Crystal record: YAgF4 (R-3m)

This crystal was derived from ScAgF4 (R-3m; itself made from CaF2 by substitution) by replacing Sc by Y.

How was it computed?
PBE: plane-wave DFT (GPAW), gave the structure
mBJ: DFT with a model potential (VASP), at the PBE geometry
SevenNet-0: machine-learned potential, relaxed for itself

Computing times, on virtual CPUs of a shared server
Method | k-points | One run
PBE (GPAW) | 8×8×8 | 5 min on 2 CPUs
mBJ (VASP) | 8×8×8 | not given
SevenNet-0 | n/a | under 1 s on 1 CPU
One run is the wall time to compute the 6-atom cell from scratch, at fixed geometry with those k-points, plus any analysis of its bands, orbitals and charges, which differs between methods.

Where are the atoms?
The crystal is trigonal (R-3m). Its primitive cell in POSCAR format:
YAgF4
1.0
1.9846 3.4375 0
-1.9846 3.4375 0
0 -2.2917 6.705
F Y Ag
4 1 1
Direct
0.1433 0.1433 0.43
0.3922 0.3922 0.1767
0.6078 0.6078 0.8233
0.8567 0.8567 0.57
0.5 0.5 0.5
0 0 0

Y has 8 F at 2.17 to 2.34 Å; Ag has 8 F at 2.58 to 2.88 Å.

What is known of its stability?
At 0 K, SevenNet-0 finds no imaginary vibration in a supercell of 24 atoms.

What does the calculation predict?
Band gap (eV): PBE gives 2.38, mBJ gives 5.08
Formation energy (eV/atom): PBE gives −3.038, SevenNet-0 gives −3.016
Volume per atom (Å³): PBE gives 15.25, SevenNet-0 gives 15.51
Bulk modulus (GPa): SevenNet-0 gives 65
Harmonic-mean electron mass (m_e): PBE gives 0.619

In PBE the gap is indirect; the valence edge is mainly Ag d; the conduction edge is mainly Ag s.